Crystal record: SnNb2GaSb2 (P-4m2)

This crystal was modelled from GeNb2SiSb2 (P-4m2) by replacing Si by Ga, then replacing Ge by Sn.

How was it computed?
r2SCAN: meta-GGA DFT (our DFT code), gave the structure
HSE06: hybrid DFT (our DFT code), relaxed for itself
PBEsol: plane-wave DFT (our DFT code), relaxed for itself
PET-OMat-S: machine-learned potential, relaxed for itself

Computing times, on virtual CPUs of a shared AMD EPYC server
Method | k-points | One run
r2SCAN (our DFT code) | 10×10×5 | 72 s on 1 CPU
PBEsol (our DFT code) | 10×10×5 | 50 s on 1 CPU
MS2 (GPAW) | 10×10×5 | not given
mBEEF (VASP) | 10×10×5 | not given
HSE06 (our DFT code) | 8×8×4 | 78 s on 4 CPUs
PET-OMat-S | n/a | under 1 s on 1 CPU
One run is the wall time to compute the 6-atom cell from scratch, at fixed geometry with those k-points, plus any analysis of its bands, orbitals and charges, which differs between methods.

HSE06 tends to make a metal's bands too wide and its moments too large, so a GGA is often nearer to measurement. The density of states is a broadened average over interpolated bands, and can be 20% or more from the value at the Fermi level itself.

Where are the atoms?
The crystal is tetragonal (P-4m2). Its primitive cell in POSCAR format:
SnNb2GaSb2
1.0
0 -3.8082 0
3.8082 0 0
0 0 8.4452
Ga Sn Nb Sb
1 1 2 2
Direct
0.5 0.5 0
0 0 0
0.5 0 0.2579
0 0.5 0.7421
0.5 0 0.613
0 0.5 0.387

What does the calculation predict?
Property | r2SCAN | HSE06 | PBEsol | PET-OMat-S
Formation energy (eV/atom) | −0.292 | −0.347 | −0.315 | −0.229
Volume per atom (Å³) | 20.41 | 20.09 | 19.91 | 20.76
Bulk modulus (GPa) | n/a | 130 | 128 | 109
Density of states at E_F (states/eV per atom) | 0.37 | 0.32 | 0.39 | n/a
Shear modulus (GPa) | n/a | 89 | 87 | 61
Debye temperature from elasticity (K) | n/a | 391 | 387 | 329
Highest phonon at Γ (cm⁻¹) | 231 | 239 | 237 | 218

It has no band gap in r2SCAN, and the states at the Fermi level are mainly Nb d. It has none in HSE06 either.

What is known of its stability?
At 0 K, r2SCAN finds no imaginary vibration at the zone centre.